Ti4ZnGeC2 (P-6m2)

Ti4ZnGeC2 was derived from Ti4ZnSiC2 (P-6m2; itself made from Cr2AlC by substitution) by replacing Si by Ge.

How was it computed?
Structure relaxed by PBE in the program VASP. Relaxed separately: the machine-learned potential PET-OMat-S and PBEsol (GPAW).

Computing times, on virtual CPUs of a shared server
Method | k-points | One run
PBE (VASP) | 14×14×3 | not given
PBEsol (GPAW) | 14×14×3 | 2.7 min on 2 CPUs
PET-OMat-S | n/a | under 1 s on 1 CPU
One run is the wall time to compute the 8-atom cell from scratch, at fixed geometry with those k-points, plus any analysis of its bands, orbitals and charges, which differs between methods.

The density of states is a broadened average over interpolated bands, and can be 20% or more from the value at the Fermi level itself. The formation energy's elemental references include diamond-cubic C.

Where are the atoms?
The crystal is hexagonal (P-6m2). Its primitive cell in fractional coordinates:
a, b, c = 3.076, 3.076, 13.365 Å; α, β, γ = 90°, 90°, 120°
C 0 0 0.2455
C 0 0 0.7545
Ge 0.6667 0.3333 0
Ti 0.3333 0.6667 0.1586
Ti 0.6667 0.3333 0.6695
Ti 0.6667 0.3333 0.3305
Ti 0.3333 0.6667 0.8414
Zn 0.3333 0.6667 0.5

What is known of its stability?
At 0 K, PET-OMat-S finds no imaginary vibration in a supercell of 32 atoms.

What does the calculation predict?
Property | PBE | PET-OMat-S | PBEsol
Formation energy (eV/atom) | −0.722 | −0.718 | −0.745
Volume per atom (Å³) | 13.69 | 13.67 | 13.22
Bulk modulus (GPa) | n/a | 132 | n/a
Density of states at E_F (states/eV per atom) | 0.49 | n/a | 0.48

It has no band gap in PBE, and the states at the Fermi level are mainly Ti d.